Relaxed structures: W4S7Te

The amount of Bi in W4S7Te was varied, by putting it in place of one W atom (site 2 of 4) in cells of 36 and 12 atoms. In each cell the atoms and the lattice relaxed.

Bi substituting for W (site 2 of 4) in W4S7Te (P3m1), 8.33% Bi, spin-polarized, relaxed in PBE+D3(BJ) (GPAW):
{"group": "P31m", "cell": {"a": 5.648, "c": 24.45}, "sites": [["Bi", "1a", 0, 0, 0.623], ["S", "1a", 0, 0, 0.3153], ["S", "1a", 0, 0, 0.4414], ["S", "1a", 0, 0, 0.8052], ["S", "1a", 0, 0, 0.9315], ["S", "2b", "1/3", "2/3", 0.3153], ["S", "2b", "1/3", "2/3", 0.4409], ["S", "2b", "1/3", "2/3", 0.8058], ["S", "2b", "1/3", "2/3", 0.9315], ["S", "3c", 0, 0.6189, 0.5571], ["S", "3c", 0, 0.6199, 0.6895], ["S", "3c", 0, 0.6666, 0.1976], ["Te", "3c", 0, 0.6667, 0.0565], ["W", "1a", 0, 0, 0.136], ["W", "2b", "1/3", "2/3", 0.136], ["W", "2b", "1/3", "2/3", 0.6233], ["W", "3c", 0, 0.6668, 0.8686], ["W", "3c", 0, 0.6668, 0.3782]]}

Bi substituting for W (site 2 of 4) in W4S7Te (P3m1), 25% Bi, relaxed in PBE+D3(BJ) (GPAW):
12
Lattice="1.6454 0 2.8499 -3.2908 0 0 0 -25.0828 0" pbc="T T T"
S -1.645 -23.502 0.95
S -1.645 -20.443 0.95
Bi -1.645 -15.636 0.95
S -1.645 -10.825 0.95
S -1.645 -7.77 0.95
W -1.645 -3.403 0.95
W 0 -21.974 1.9
S 0 -17.561 1.9
S 0 -13.72 1.9
W 0 -9.296 1.9
S 0 -4.895 1.9
Te 0 -1.47 1.9
